Relaxed structures: PtCu2

Films of PtCu2 with (100) faces were cut to different thicknesses. Each has the bulk's composition, and bare surfaces. The in-plane lattice was held at the bulk's, and all atoms relaxed.

The (100) surface of PtCu2 (I4/mmm), 4.1 Å film, relaxed in r2SCAN (VASP) (doubtful: the cell's symmetry or starting geometry may have kept it from a lower structure):
9
Lattice="9.9068 0 0 0 2.7843 0 0 0 15.7562" pbc="T T F"
Pt 4.953 1.392 6.207
Cu 1.917 1.392 6.675
Cu 7.99 1.392 6.675
Pt 0 0 7.878
Cu 3.585 0 7.878
Cu 6.322 0 7.878
Cu 1.917 1.392 9.081
Cu 7.99 1.392 9.081
Pt 4.953 1.392 9.549

The (100) surface of PtCu2 (I4/mmm), 4.1 Å film, relaxed in PBEsol (GPAW) (doubtful: the cell's symmetry or starting geometry may have kept it from a lower structure):
9
Lattice="10.0042 0 0 0 2.759 0 0 0 15.7562" pbc="T T F"
Pt 5.002 1.38 6.3
Cu 1.886 1.38 6.667
Cu 8.119 1.38 6.667
Pt 0 0 7.878
Cu 3.541 0 7.878
Cu 6.463 0 7.878
Cu 1.886 1.38 9.09
Cu 8.119 1.38 9.09
Pt 5.002 1.38 9.456

The (100) surface of PtCu2 (I4/mmm), 5.5 Å film, relaxed in r2SCAN (VASP):
12
Lattice="9.9068 0 0 0 2.7843 0 0 0 17.1342" pbc="T T F"
Pt 4.953 1.392 6.52
Cu 2.216 1.392 6.621
Cu 7.691 1.392 6.621
Pt 0 0 7.071
Cu 3.581 0 8.211
Cu 6.326 0 8.211
Cu 1.372 1.392 8.923
Cu 8.535 1.392 8.923
Pt 4.953 1.392 10.063
Cu 2.737 0 10.513
Cu 7.17 0 10.513
Pt 0 0 10.614

The (100) surface of PtCu2 (I4/mmm), 5.5 Å film, relaxed in PBEsol (GPAW):
12
Lattice="10.0042 0 0 0 2.759 0 0 0 17.1342" pbc="T T F"
Pt 5.002 1.38 6.546
Cu 2.223 1.38 6.625
Cu 7.781 1.38 6.625
Pt 0 0 7.107
Cu 3.603 0 8.205
Cu 6.401 0 8.205
Cu 1.399 1.38 8.929
Cu 8.605 1.38 8.929
Pt 5.002 1.38 10.027
Cu 2.779 0 10.509
Cu 7.225 0 10.509
Pt 0 0 10.589

The (100) surface of PtCu2 (I4/mmm), 6.9 Å film, relaxed in r2SCAN (VASP):
15
Lattice="9.9068 0 0 0 2.7843 0 0 0 18.5123" pbc="T T F"
Cu 1.893 1.392 6.502
Cu 8.014 1.392 6.502
Pt 4.953 1.392 6.64
Pt 0 0 7.513
Cu 3.147 0 7.98
Cu 6.759 0 7.98
Cu 1.429 1.392 9.256
Pt 4.953 1.392 9.256
Cu 8.478 1.392 9.256
Cu 3.147 0 10.532
Cu 6.759 0 10.532
Pt 0 0 10.999
Pt 4.953 1.392 11.872
Cu 1.893 1.392 12.01
Cu 8.014 1.392 12.01

The (100) surface of PtCu2 (I4/mmm), 6.9 Å film, relaxed in PBEsol (GPAW):
15
Lattice="10.0042 0 0 0 2.759 0 0 0 18.5123" pbc="T T F"
Cu 1.851 1.38 6.553
Pt 5.002 1.38 6.638
Cu 8.153 1.38 6.553
Pt 0 0 7.637
Cu 3.215 0 7.959
Cu 6.789 0 7.959
Cu 1.538 1.38 9.256
Pt 5.002 1.38 9.256
Cu 8.466 1.38 9.256
Cu 3.215 0 10.554
Cu 6.789 0 10.554
Pt 0 0 10.876
Pt 5.002 1.38 11.874
Cu 1.851 1.38 11.96
Cu 8.153 1.38 11.96
